Trigonal Be3HgZn3S7 from first principles

This crystal was modelled from Cd3HgZn3S7 (R3m; itself made from CdS by substitution) by replacing Cd by Be.

How was it computed?
HSE06: hybrid DFT (VASP), gave the structure
r2SCAN: meta-GGA DFT (VASP), relaxed for itself
PET-OMat-S: machine-learned potential, relaxed for itself

Computing times, on virtual CPUs of a shared Intel Xeon server
Method | k-points | One run
HSE06 (VASP) | 3×3×3 | 5.4 min on 12 CPUs
r2SCAN (VASP) | 8×8×8 | 5.4 min on 12 CPUs
OFR2 (VASP) | 8×8×8 | 3.3 min on 6 CPUs
PET-OMat-S | n/a | under 1 s on 1 CPU
One run is the wall time to compute the 14-atom cell from scratch, at fixed geometry with those k-points, plus any analysis of its bands, orbitals and charges, which differs between methods. Semilocal runs correct the energies, forces and stresses of HSE06 (VASP) for a coarse k-mesh, and a single run's time leaves them out.

Spin-orbit coupling is left out of the properties listed below, though the crystal holds Hg. The formation energy's elemental references include the S8 molecule. The HSE06 k-mesh is coarse, which can put its gap about 0.1 eV off.

Where are the atoms?
data_Be3HgZn3S7
_symmetry_space_group_name_H-M 'R3m'
_symmetry_Int_Tables_number 160
_cell_length_a 3.694
_cell_length_b 3.694
_cell_length_c 64.587
_cell_angle_alpha 90
_cell_angle_beta 90
_cell_angle_gamma 120
loop_
_atom_site_label
_atom_site_fract_x
_atom_site_fract_y
_atom_site_fract_z
S1 0 0 0.9639
S2 0 0 0.2555
S3 0 0 0.5302
S4 0 0 0.8217
S5 0 0 0.1053
S6 0 0 0.3967
S7 0 0 0.6805
Zn1 0 0 0.9999
Zn2 0 0 0.1413
Zn3 0 0 0.7163
Be1 0 0 0.2875
Be2 0 0 0.8539
Be3 0 0 0.4288
Hg1 0 0 0.5687

What does the calculation predict?
Band gap (eV): HSE06 gives 2.47, r2SCAN gives 1.74
Formation energy (eV/atom): HSE06 gives −0.850, r2SCAN gives −0.894, PET-OMat-S gives −0.746
Volume per atom (Å³): HSE06 gives 18.18, r2SCAN gives 18.10, PET-OMat-S gives 18.47
Bulk modulus (GPa): PET-OMat-S gives 72

In HSE06 the gap is direct; the valence edge is mainly S p; the conduction edge is mainly S s, Hg s and S p.

What is known of its stability?
At 0 K, PET-OMat-S finds no imaginary vibration in a supercell of 56 atoms.